Computed properties of Ge3CSi4O16 (C2)

This crystal was built from GeSiO4 (C2221; itself made from SiO2 by substitution) by replacing 25% of the Ge by C in an ordered pattern.

Method
We optimised the atoms and lattice with plane-wave PBE in our DFT code, keeping the symmetry. We then ran the hybrid HSE06@PBE (GPAW) on the result. For comparison we relaxed it with the machine-learned potential MACE-MPA-0.

Computing times, on virtual CPUs of a shared Intel Xeon (Granite Rapids) server
Method | k-points | One run
PBE (our DFT code) | 4×4×4 | 4.9 min on 1 CPU
r2SCAN (our DFT code) | 4×4×4 | 2.3 min on 1 CPU
HSE06@PBE (GPAW) | 2×2×2 | not given
MACE-MPA-0 | n/a | under 1 s on 1 CPU
One run is the wall time to compute the 24-atom cell from scratch, at fixed geometry with those k-points, plus any analysis of its bands, orbitals and charges, which differs between methods.

The formation energy's elemental references include diamond-cubic C.

Structure
Monoclinic, C2 (No. 5), with a = 15.505 Å, b = 6.966 Å, c = 6.973 Å, β = 116.7°
O 4c (0.0822, 0.177, 0.109), 4c (0.4055, 0.212, 0.316), 4c (0.1515, 0.522, 0.173), 4c (0.1414, 0.083, 0.723), 4c (0.2224, 0.279, 0.493), 4c (0.2111, 0.866, 0.064), 4c (0.4851, 0.448, 0.145), 4c (0.0399, 0.416, 0.359)
Si 4c (0.3844, 0.402, 0.163), 4c (0.1222, 0.349, 0.290)
C 2a (0, 0.067, 0)
Ge 2b (0, 0.571, 1/2), 4c (0.2501, 0.180, 0.745)

Properties
Property | PBE | HSE06@PBE | MACE-MPA-0
Band gap (eV) | 4.29 | 6.24 | n/a
Formation energy (eV/atom) | −2.070 | n/a | −2.253
Volume per atom (Å³) | 14.02 | n/a | 14.19
Bulk modulus (GPa) | n/a | n/a | 28

In PBE the gap is nearly direct in this ordered cell; the valence edge is mainly O p; the conduction edge is mainly Ge s and O s.

Stability
At 0 K, MACE-MPA-0 finds no imaginary vibration in a supercell of 48 atoms. Its PBE energy of mixing from GeSiO4 and CSiO4 in the C2221 structure is +5 meV/atom.